Relaxed structures: TaB2

In TaB2, one Ta atom in 24 was replaced by Ca or Au. All runs used one cell of 72 atoms, in which the atoms and the lattice relaxed.

TaB2 (P6/mmm), relaxed in HISS:
{"group": "P6/mmm", "cell": {"a": 3.073, "c": 3.291}, "sites": [["B", "2d", "1/3", "2/3", 0.5], ["Ta", "1a", 0, 0, 0]]}

Ca substituting for Ta in TaB2 (P6/mmm), 1 in 24, relaxed in r2SCAN:
{"group": "R-3m", "cell": {"a": 10.712, "c": 19.938}, "sites": [["B", "36i", 0.0001, 0.3336, 0.0837], ["B", "36i", 0.0001, 0.1665, 0.5833], ["B", "36i", 0.0002, 0.1667, 0.2499], ["B", "36i", 0.0002, 0.1679, 0.0843], ["Ca", "3a", 0, 0, 0], ["Ta", "3b", 0, 0, 0.5], ["Ta", "6c", 0, 0, 0.1673], ["Ta", "6c", 0, 0, 0.3332], ["Ta", "9d", 0, 0.5, 0.5], ["Ta", "9e", 0, 0.5, 0], ["Ta", "18h", 0.0012, 0.5006, 0.1655], ["Ta", "18h", 0.0016, 0.5008, 0.3338]]}

Ca substituting for Ta in TaB2 (P6/mmm), 1 in 24, relaxed in PBEsol:
{"group": "R-3m", "cell": {"a": 10.698, "c": 19.787}, "sites": [["B", "36i", 0, 0.3336, 0.0836], ["B", "36i", 0.0001, 0.1665, 0.5833], ["B", "36i", 0.0001, 0.1677, 0.0842], ["B", "36i", 0.0001, 0.1666, 0.2499], ["Ca", "3a", 0, 0, 0], ["Ta", "3b", 0, 0, 0.5], ["Ta", "6c", 0, 0, 0.1672], ["Ta", "6c", 0, 0, 0.3332], ["Ta", "9d", 0, 0.5, 0.5], ["Ta", "9e", 0, 0.5, 0], ["Ta", "18h", 0.0011, 0.5005, 0.1657], ["Ta", "18h", 0.0011, 0.5006, 0.3336]]}

Ca substituting for Ta in TaB2 (P6/mmm), 1 in 24, relaxed in HSE06:
{"group": "R-3m", "cell": {"a": 10.701, "c": 19.875}, "sites": [["B", "36i", 0, 0.3336, 0.0837], ["B", "36i", 0.0001, 0.1665, 0.5833], ["B", "36i", 0.0001, 0.1678, 0.0842], ["B", "36i", 0.0002, 0.1667, 0.2499], ["Ca", "3a", 0, 0, 0], ["Ta", "3b", 0, 0, 0.5], ["Ta", "6c", 0, 0, 0.1672], ["Ta", "6c", 0, 0, 0.3332], ["Ta", "9d", 0, 0.5, 0.5], ["Ta", "9e", 0, 0.5, 0], ["Ta", "18h", 0.0011, 0.5006, 0.1654], ["Ta", "18h", 0.0014, 0.5007, 0.3338]]}

Ca substituting for Ta in TaB2 (P6/mmm), 1 in 24, relaxed in HISS:
{"group": "R-3m", "cell": {"a": 10.66, "c": 19.815}, "sites": [["B", "36i", 0, 0.3336, 0.0837], ["B", "36i", 0.0001, 0.1665, 0.5833], ["B", "36i", 0.0002, 0.1678, 0.0841], ["B", "36i", 0.0002, 0.1667, 0.2499], ["Ca", "3a", 0, 0, 0], ["Ta", "3b", 0, 0, 0.5], ["Ta", "6c", 0, 0, 0.1673], ["Ta", "6c", 0, 0, 0.3332], ["Ta", "9d", 0, 0.5, 0.5], ["Ta", "9e", 0, 0.5, 0], ["Ta", "18h", 0.0011, 0.5006, 0.1654], ["Ta", "18h", 0.0015, 0.5007, 0.3339]]}

Au substituting for Ta in TaB2 (P6/mmm), 1 in 24, relaxed in r2SCAN:
72
Lattice="6.1928 -0.0001 6.6706 -3.0963 5.3473 6.6705 -3.0962 -5.3472 6.6704" pbc="T T T"
Ta 0.049 -0.001 3.393
B 0.004 -1.793 5.006
B -1.544 -0.893 5.004
B 1.549 -0.898 5.006
B -1.544 0.891 5.004
B 1.549 0.896 5.006
B 0.004 1.791 5.006
Ta -1.539 -2.693 6.665
Ta 1.549 -2.667 6.67
Ta -0.046 -0.001 6.658
Ta 2.941 -0.001 6.67
Au 5.61 0.001 6.672
Ta -1.539 2.691 6.665
Ta 1.549 2.665 6.671
B -1.541 -4.464 8.337
B -3.076 -1.789 8.345
B 0.001 -1.786 8.342
B 3.103 -1.784 8.34
B -1.536 -0.892 8.344
B 1.541 -0.891 8.341
B -1.536 0.89 8.344
B 1.541 0.889 8.341
B -3.076 1.787 8.345
B 0.001 1.784 8.342
B 3.103 1.782 8.34
B -1.542 4.462 8.337
B -3.06 -3.567 8.37
B 0.006 -3.57 8.352
B -3.06 3.565 8.37
B 0.006 3.568 8.352
B 4.639 -0.917 8.456
B 4.639 0.915 8.456
Ta -4.629 -2.672 10
Ta -1.53 -2.661 10.035
Ta 1.555 -2.663 9.99
Ta -3.066 -0.001 9.982
Ta 0.034 -0.001 10.012
Ta 3.102 -0.001 10.024
Ta -4.629 2.67 10
Ta -1.53 2.659 10.035
Ta 1.555 2.661 9.99
B 1.55 -4.426 11.557
B 3.129 -3.566 11.643
B 3.129 3.564 11.643
B 1.55 4.424 11.558
B 0.011 -3.564 11.678
B -3.091 -1.775 11.667
B 0.01 -1.777 11.676
B 3.113 -1.788 11.664
B -4.635 -0.879 11.681
B -1.541 -0.887 11.674
B 1.557 -0.894 11.68
B -4.635 0.877 11.681
B -1.541 0.885 11.674
B 1.557 0.892 11.68
B -3.091 1.773 11.667
B 0.01 1.775 11.676
B 3.113 1.786 11.664
B 0.011 3.562 11.678
Ta 1.548 -2.633 13.349
Ta 3.083 -0.001 13.342
Ta 1.549 2.632 13.349
Ta -3.112 -0.001 13.353
Ta -0.015 -0.001 13.357
B 0.007 -1.786 15.007
B -1.543 -0.893 15.007
B 1.568 -0.896 15.003
B -1.543 0.891 15.007
B 1.568 0.894 15.003
B 0.007 1.784 15.007
Ta 0.052 -0.001 16.614
Ta -3.082 -0.001 16.685

Au substituting for Ta in TaB2 (P6/mmm), 1 in 24, relaxed in PBEsol:
72
Lattice="6.1826 -0.0001 6.6194 -3.0913 5.3405 6.6194 -3.0912 -5.3404 6.6193" pbc="T T T"
Ta 0.043 -0.001 3.359
B 0.004 -1.79 4.968
B -1.541 -0.891 4.966
B 1.547 -0.896 4.968
B -1.541 0.889 4.966
B 1.547 0.894 4.968
B 0.004 1.787 4.968
Ta -1.539 -2.691 6.616
Ta 1.546 -2.665 6.62
Ta -0.039 -0.001 6.61
Ta 2.962 -0.001 6.62
Au 5.654 0.002 6.621
Ta -1.54 2.689 6.616
Ta 1.546 2.663 6.62
B -1.538 -4.458 8.275
B -3.059 -3.562 8.307
B 0.006 -3.566 8.285
B -3.074 -1.786 8.279
B 0.001 -1.783 8.278
B 3.097 -1.782 8.275
B -1.535 -0.891 8.279
B 1.54 -0.89 8.276
B -1.535 0.889 8.279
B 1.54 0.888 8.276
B -3.074 1.784 8.279
B 0.001 1.781 8.278
B 3.096 1.78 8.275
B -3.06 3.56 8.306
B 0.006 3.564 8.285
B -1.538 4.456 8.275
B 4.629 -0.915 8.383
B 4.628 0.912 8.384
Ta -4.624 -2.669 9.926
Ta 1.551 -2.661 9.916
Ta -3.064 -0.001 9.909
Ta 0.029 -0.001 9.934
Ta 3.095 -0.001 9.945
Ta -4.624 2.667 9.926
Ta 1.551 2.659 9.916
Ta -1.53 -2.659 9.953
Ta -1.53 2.657 9.953
B 1.543 -4.423 11.476
B 1.543 4.421 11.477
B 0.008 -3.559 11.589
B 3.12 -3.561 11.554
B -3.086 -1.774 11.579
B 0.008 -1.775 11.586
B 3.106 -1.785 11.577
B -4.627 -0.88 11.589
B -1.538 -0.887 11.585
B 1.554 -0.893 11.59
B -4.627 0.877 11.588
B -1.538 0.885 11.585
B 1.554 0.891 11.59
B -3.086 1.772 11.579
B 0.008 1.773 11.586
B 3.106 1.783 11.577
B 0.008 3.557 11.589
B 3.12 3.559 11.554
Ta 1.545 -2.637 13.244
Ta -3.106 -0.001 13.248
Ta 3.081 -0.001 13.239
Ta 1.545 2.636 13.244
Ta -0.012 -0.001 13.251
B 0.007 -1.783 14.893
B -1.54 -0.892 14.893
B 1.563 -0.894 14.889
B -1.54 0.89 14.893
B 1.563 0.892 14.889
B 0.007 1.781 14.893
Ta 0.045 -0.001 16.497
Ta -3.079 -0.001 16.557

Au substituting for Ta in TaB2 (P6/mmm), 1 in 24, relaxed in HSE06:
72
Lattice="6.1847 -0.0003 6.6497 -3.0922 5.3419 6.6493 -3.0917 -5.3415 6.6492" pbc="T T T"
Ta 0.049 -0.002 3.38
B 0.004 -1.791 4.99
B -1.541 -0.891 4.989
B 1.548 -0.897 4.991
B -1.541 0.889 4.989
B 1.548 0.894 4.991
B 0.004 1.789 4.99
Ta -1.538 -2.693 6.643
Ta 1.55 -2.663 6.649
Ta -0.043 -0.001 6.637
Ta 2.955 -0.002 6.648
Ta -1.538 2.691 6.643
Ta 1.55 2.661 6.65
Au 5.642 0.007 6.651
B -1.539 -4.459 8.311
B -3.059 -3.561 8.344
B 0.006 -3.567 8.325
B -3.074 -1.786 8.318
B 0.002 -1.784 8.315
B 3.099 -1.783 8.314
B -1.534 -0.892 8.316
B 1.542 -0.89 8.314
B -1.534 0.889 8.316
B 1.542 0.888 8.314
B -3.074 1.784 8.319
B 0.002 1.782 8.315
B 3.098 1.781 8.314
B -3.059 3.559 8.342
B 0.006 3.564 8.325
B -1.54 4.456 8.311
B 4.632 -0.915 8.423
B 4.63 0.913 8.425
Ta -3.063 -0.001 9.95
Ta -4.627 -2.67 9.969
Ta -1.531 -2.658 10.003
Ta 1.55 -2.662 9.958
Ta 0.034 -0.002 9.978
Ta 3.098 -0.001 9.993
Ta -4.627 2.669 9.969
Ta -1.531 2.655 10.003
Ta 1.549 2.66 9.958
B 1.545 -4.423 11.526
B 1.545 4.42 11.528
B 0.01 -3.56 11.641
B 3.122 -3.56 11.605
B -3.087 -1.774 11.63
B 0.01 -1.775 11.638
B 3.108 -1.785 11.627
B -4.629 -0.879 11.644
B -1.539 -0.886 11.637
B 1.555 -0.893 11.643
B -4.629 0.877 11.643
B -1.539 0.884 11.637
B 1.555 0.891 11.643
B -3.087 1.772 11.63
B 0.01 1.773 11.638
B 3.108 1.783 11.627
B 0.01 3.558 11.641
B 3.122 3.558 11.607
Ta 1.547 -2.631 13.307
Ta -3.11 -0.001 13.312
Ta -0.016 0 13.315
Ta 3.079 -0.001 13.299
Ta 1.549 2.632 13.307
B 0.007 -1.784 14.961
B -1.541 -0.892 14.96
B 1.565 -0.894 14.957
B -1.541 0.89 14.96
B 1.565 0.892 14.957
B 0.007 1.782 14.961
Ta -3.078 -0.001 16.633
Ta 0.051 -0.002 16.565

Au substituting for Ta in TaB2 (P6/mmm), 1 in 24, relaxed in HISS:
72
Lattice="6.1605 0 6.6307 -3.0795 5.3208 6.63 -3.0795 -5.3208 6.63" pbc="T T T"
Ta 0.047 -0.001 3.374
B 0.004 -1.784 4.975
B -1.535 -0.888 4.975
B 1.542 -0.893 4.976
B -1.535 0.886 4.975
B 1.542 0.891 4.976
B 0.004 1.782 4.975
Ta -1.531 -2.681 6.624
Ta 1.545 -2.653 6.63
Ta -0.041 -0.001 6.616
Ta 2.947 -0.001 6.628
Au 5.627 -0.002 6.632
Ta -1.531 2.679 6.624
Ta 1.544 2.651 6.63
B -1.533 -4.441 8.288
B 0.006 -3.553 8.303
B -3.047 -3.547 8.318
B -3.061 -1.78 8.295
B 0.002 -1.777 8.291
B 3.086 -1.776 8.29
B -1.527 -0.888 8.292
B 1.536 -0.886 8.29
B -1.527 0.886 8.292
B 1.537 0.884 8.29
B -3.061 1.778 8.295
B 0.002 1.775 8.291
B 3.087 1.774 8.29
B -3.047 3.545 8.319
B 0.006 3.551 8.303
B -1.533 4.439 8.288
B 4.612 -0.911 8.397
B 4.612 0.909 8.397
Ta -4.609 -2.66 9.939
Ta 1.543 -2.652 9.93
Ta -3.051 -0.001 9.92
Ta 0.033 -0.001 9.949
Ta 1.543 2.65 9.93
Ta -4.609 2.658 9.939
Ta -1.525 -2.647 9.974
Ta 3.085 -0.001 9.964
Ta -1.525 2.645 9.974
Ta 0.013 5.32 9.957
B 1.538 -4.406 11.497
B 1.538 4.404 11.496
B 0.01 -3.545 11.607
B 3.109 -3.546 11.573
B -3.074 -1.767 11.596
B 0.01 -1.768 11.605
B 3.096 -1.779 11.593
B -4.61 -0.876 11.609
B -1.532 -0.883 11.604
B 1.55 -0.89 11.609
B -4.61 0.874 11.609
B -1.533 0.881 11.604
B 1.55 0.888 11.609
B -3.075 1.765 11.596
B 0.01 1.766 11.605
B 3.096 1.777 11.593
B 0.01 3.543 11.607
B 3.11 3.544 11.573
Ta 1.542 -2.623 13.27
Ta -3.095 -0.001 13.273
Ta -0.015 -0.001 13.279
Ta 3.069 -0.001 13.262
Ta 1.542 2.62 13.27
B 0.007 -1.777 14.918
B -1.535 -0.889 14.917
B 1.559 -0.891 14.914
B -1.535 0.887 14.917
B 1.559 0.889 14.914
B 0.007 1.775 14.918
Ta 0.049 -0.001 16.514
